Monoclinic Pt2PdNi3 from first principles

This crystal was modelled from Co2PdNi3 (P2/m; itself made from Co by substitution) by replacing Co by Pt.

Structure relaxed by PBEsol in the program VASP. Also run on that structure: BLYP+SOC (VASP) and r2SCAN (VASP). Relaxed separately: the machine-learned potential MACE-MPA-0.

Computing times, on virtual CPUs of a shared Intel Xeon server
Method | k-points | One run
PBEsol (VASP) | 9×16×7 | not given
BLYP+SOC (VASP) | 9×16×7 | not given
r2SCAN (VASP) | 9×16×7 | not given
OFR2 (VASP) | 9×16×7 | not given
MACE-MPA-0 | n/a | under 1 s on 1 CPU
PBEsol+DMFT (w2dynamics) | 14×8×6 | 11 min on 16 CPUs
One run is the wall time to compute the 6-atom cell from scratch, at fixed geometry with those k-points, plus any analysis of its bands, orbitals and charges, which differs between methods. DMFT's k-points and times are for primitive cells, which can have fewer atoms, and one run covers its bands and all the iterations of its loop.

The density of states is a broadened average over interpolated bands, and can be 20% or more from the value at the Fermi level itself. Bulk Pt2PdNi3 was computed with parallel spins. At its relaxed geometry under PBEsol, one antiparallel start ends about 25 meV per magnetic atom higher, and no other order was tried.

data_Pt2PdNi3
_symmetry_space_group_name_H-M 'P2/m'
_symmetry_Int_Tables_number 10
_cell_length_a 4.457
_cell_length_b 2.671
_cell_length_c 6.435
_cell_angle_alpha 90
_cell_angle_beta 93.16
_cell_angle_gamma 90
loop_
_atom_site_label
_atom_site_fract_x
_atom_site_fract_y
_atom_site_fract_z
Pt1 0.663 0 0.3299
Ni1 0.1636 0.5 0.3365
Ni2 0.5 0.5 0
Pd1 0 0 0

At 0 K, MACE-MPA-0 finds no imaginary vibration in a supercell of 48 atoms.

Property | Method and value
Formation energy (eV/atom) | PBEsol gives −0.054, MACE-MPA-0 gives −0.061
Spin moment per atom (μB) | PBEsol gives 0.50, BLYP+SOC gives 0.43, r2SCAN gives 0.60
Volume per atom (Å³) | PBEsol gives 12.75, MACE-MPA-0 gives 13.33
Bulk modulus (GPa) | MACE-MPA-0 gives 208
Density of states at E_F (states/eV per atom) | PBEsol gives 1.57, BLYP+SOC gives 1.58, r2SCAN gives 1.00

It has no band gap in PBEsol, and the states at the Fermi level are mainly Ni d and Pt d. Dynamical mean-field theory (PBEsol+DMFT in w2dynamics; U = 8.5 eV and J = 0.93 eV on Ni d; U = 5.1 eV and J = 0.7 eV on Pd d) describes the paramagnet at 600 K. Such results depend on U and J. The paramagnet is a Fermi liquid. It has a mass enhancement of 1.8 and no large unscreened d moment.